Relaxed structures: CaZrF6

Films of CaZrF6 were cut with (001) or (110) faces. Each has the bulk's composition, and bare surfaces. The in-plane lattice was held at the bulk's, and all atoms relaxed.

CaZrF6 (Fm-3m), relaxed in r2SCAN+D3(BJ):
{"group": "Fm-3m", "cell": {"a": 8.516}, "sites": [["Ca", "4a", 0, 0, 0], ["F", "24e", 0, 0, 0.2636], ["Zr", "4b", 0, 0, 0.5]]}

The (001) surface of CaZrF6 (Fm-3m), 12.8 Å film, relaxed in HSE06:
24
Lattice="6.0437 0 0 0 6.0437 0 0 0 25.5302" pbc="T T F"
F 0 0 6.498
Zr 0 0 8.412
F 1.439 1.439 8.456
F 4.604 1.439 8.456
F 1.439 4.604 8.456
F 4.604 4.604 8.456
Ca 3.022 3.022 8.579
F 0 0 10.472
F 3.022 3.022 10.759
Ca 0 0 12.765
F 1.604 1.604 12.765
F 4.44 1.604 12.765
Zr 3.022 3.022 12.765
F 1.604 4.44 12.765
F 4.44 4.44 12.765
F 3.022 3.022 14.771
F 0 0 15.058
Ca 3.022 3.022 16.951
Zr 0 0 17.118
F 1.439 1.439 17.075
F 4.604 1.439 17.075
F 1.439 4.604 17.075
F 4.604 4.604 17.075
F 0 0 19.032

The (001) surface of CaZrF6 (Fm-3m), 12.8 Å film, relaxed in PBEsol:
24
Lattice="6.018 0 0 0 6.018 0 0 0 25.5302" pbc="T T F"
F 0 0 6.517
Zr 0 0 8.433
F 1.439 1.439 8.474
F 4.579 1.439 8.474
F 1.439 4.579 8.474
F 4.579 4.579 8.474
Ca 3.009 3.009 8.598
F 0 0 10.494
F 3.009 3.009 10.758
Ca 0 0 12.765
F 1.591 1.591 12.765
F 4.427 1.591 12.765
Zr 3.009 3.009 12.765
F 1.591 4.427 12.765
F 4.427 4.427 12.765
F 3.009 3.009 14.772
F 0 0 15.037
Ca 3.009 3.009 16.932
Zr 0 0 17.097
F 1.439 1.439 17.056
F 4.579 1.439 17.056
F 1.439 4.579 17.056
F 4.579 4.579 17.056
F 0 0 19.014

The (001) surface of CaZrF6 (Fm-3m), 12.8 Å film, relaxed in r2SCAN:
24
Lattice="6.0338 0 0 0 6.0338 0 0 0 25.5302" pbc="T T F"
F 0 0 6.507
Zr 0 0 8.428
F 1.442 1.442 8.472
F 4.592 1.442 8.472
F 1.442 4.592 8.472
F 4.592 4.592 8.472
Ca 3.017 3.017 8.579
F 0 0 10.491
F 3.017 3.017 10.753
Ca 0 0 12.765
F 1.595 1.595 12.765
F 4.438 1.595 12.765
Zr 3.017 3.017 12.765
F 1.595 4.438 12.765
F 4.438 4.438 12.765
F 3.017 3.017 14.777
F 0 0 15.039
Ca 3.017 3.017 16.951
Zr 0 0 17.102
F 1.442 1.442 17.059
F 4.592 1.442 17.059
F 1.442 4.592 17.059
F 4.592 4.592 17.059
F 0 0 19.024

The (001) surface of CaZrF6 (Fm-3m), 12.8 Å film, relaxed in r2SCAN+D3(BJ):
24
Lattice="6.0218 0 0 0 6.0218 0 0 0 25.5302" pbc="T T F"
F 0 0 6.515
Zr 0 0 8.437
F 1.44 1.44 8.481
F 4.582 1.44 8.481
F 1.44 4.582 8.481
F 4.582 4.582 8.481
Ca 3.011 3.011 8.584
F 0 0 10.497
F 3.011 3.011 10.754
Ca 0 0 12.765
F 1.591 1.591 12.765
F 4.431 1.591 12.765
Zr 3.011 3.011 12.765
F 1.591 4.431 12.765
F 4.431 4.431 12.765
F 3.011 3.011 14.776
F 0 0 15.033
Ca 3.011 3.011 16.946
F 1.44 1.44 17.049
F 4.582 1.44 17.049
F 1.44 4.582 17.049
F 4.582 4.582 17.049
Zr 0 0 17.094
F 0 0 19.015

The (110) surface of CaZrF6 (Fm-3m), 12.0 Å film, relaxed in HSE06:
32
Lattice="6.0437 0 0 0 8.547 0 0 0 24.8692" pbc="T T F"
F 1.587 0 6.433
F 4.457 0 6.433
Zr 3.022 0 7.689
F 3.022 2.103 7.776
F 3.022 6.444 7.776
Ca 3.022 4.274 8.187
F 1.653 0 9.257
F 4.391 0 9.257
F 1.379 4.274 9.584
F 4.664 4.274 9.584
Ca 0 0 10.714
F 0 2.276 10.989
F 0 6.271 10.989
Zr 0 4.274 11.096
F 1.567 0 12.428
F 4.477 0 12.428
F 1.455 4.274 12.441
F 4.589 4.274 12.441
Zr 3.022 0 13.773
F 3.022 1.998 13.88
F 3.022 6.549 13.88
Ca 3.022 4.274 14.156
F 1.642 0 15.285
F 4.401 0 15.285
F 1.369 4.274 15.612
F 4.675 4.274 15.612
Ca 0 0 16.682
F 0 2.171 17.093
F 0 6.376 17.093
Zr 0 4.274 17.18
F 1.435 4.274 18.436
F 4.609 4.274 18.436

The (110) surface of CaZrF6 (Fm-3m), 12.0 Å film, relaxed in PBEsol:
32
Lattice="6.018 0 0 0 8.5107 0 0 0 24.8692" pbc="T T F"
F 1.57 0 6.447
F 4.448 0 6.447
Zr 3.009 0 7.702
F 3.009 2.102 7.789
F 3.009 6.409 7.789
Ca 3.009 4.255 8.212
F 1.643 0 9.273
F 4.375 0 9.273
F 1.377 4.255 9.595
F 4.641 4.255 9.595
Ca 0 0 10.71
F 0 2.258 10.998
F 0 6.253 10.998
Zr 0 4.255 11.111
F 1.551 0 12.417
F 4.467 0 12.417
F 1.458 4.255 12.452
F 4.56 4.255 12.452
Zr 3.009 0 13.758
F 3.009 1.998 13.871
F 3.009 6.513 13.871
Ca 3.009 4.255 14.159
F 1.632 0 15.274
F 4.386 0 15.274
F 1.366 4.255 15.596
F 4.652 4.255 15.596
Ca 0 0 16.657
F 0 2.154 17.08
F 0 6.357 17.08
Zr 0 4.255 17.167
F 1.439 4.255 18.422
F 4.579 4.255 18.422

The (110) surface of CaZrF6 (Fm-3m), 12.0 Å film, relaxed in r2SCAN:
32
Lattice="6.0338 0 0 0 8.5331 0 0 0 24.8692" pbc="T T F"
F 1.572 0 6.439
F 4.462 0 6.439
Zr 3.017 0 7.695
F 3.017 2.103 7.786
F 3.017 6.431 7.786
Ca 3.017 4.267 8.187
F 1.649 0 9.269
F 4.385 0 9.269
F 1.382 4.267 9.588
F 4.652 4.267 9.588
Ca 0 0 10.717
F 0 2.263 10.998
F 0 6.27 10.998
Zr 0 4.267 11.105
F 1.554 0 12.419
F 4.48 0 12.419
F 1.463 4.267 12.45
F 4.571 4.267 12.45
Zr 3.017 0 13.764
F 3.017 2.003 13.871
F 3.017 6.53 13.871
Ca 3.017 4.267 14.152
F 1.635 0 15.281
F 4.399 0 15.281
F 1.368 4.267 15.6
F 4.666 4.267 15.6
Ca 0 0 16.682
F 0 2.164 17.083
F 0 6.369 17.083
Zr 0 4.267 17.174
F 1.445 4.267 18.431
F 4.589 4.267 18.431

The (110) surface of CaZrF6 (Fm-3m), 12.0 Å film, relaxed in r2SCAN+D3(BJ):
32
Lattice="6.0218 0 0 0 8.5161 0 0 0 24.8692" pbc="T T F"
F 1.564 0 6.443
F 4.458 0 6.443
Zr 3.011 0 7.698
F 3.011 2.1 7.788
F 3.011 6.416 7.788
Ca 3.011 4.258 8.193
F 1.647 0 9.272
F 4.375 0 9.272
F 1.38 4.258 9.595
F 4.642 4.258 9.595
Ca 0 0 10.717
F 0 2.256 11.005
F 0 6.26 11.005
Zr 0 4.258 11.112
F 1.549 0 12.415
F 4.473 0 12.415
F 1.462 4.258 12.454
F 4.559 4.258 12.454
Zr 3.011 0 13.757
F 3.011 2.002 13.864
F 3.011 6.514 13.864
Ca 3.011 4.258 14.152
F 1.631 0 15.274
F 4.391 0 15.274
F 1.364 4.258 15.597
F 4.658 4.258 15.597
Ca 0 0 16.676
F 0 2.158 17.081
F 0 6.358 17.081
Zr 0 4.258 17.172
F 1.447 4.258 18.426
F 4.575 4.258 18.426
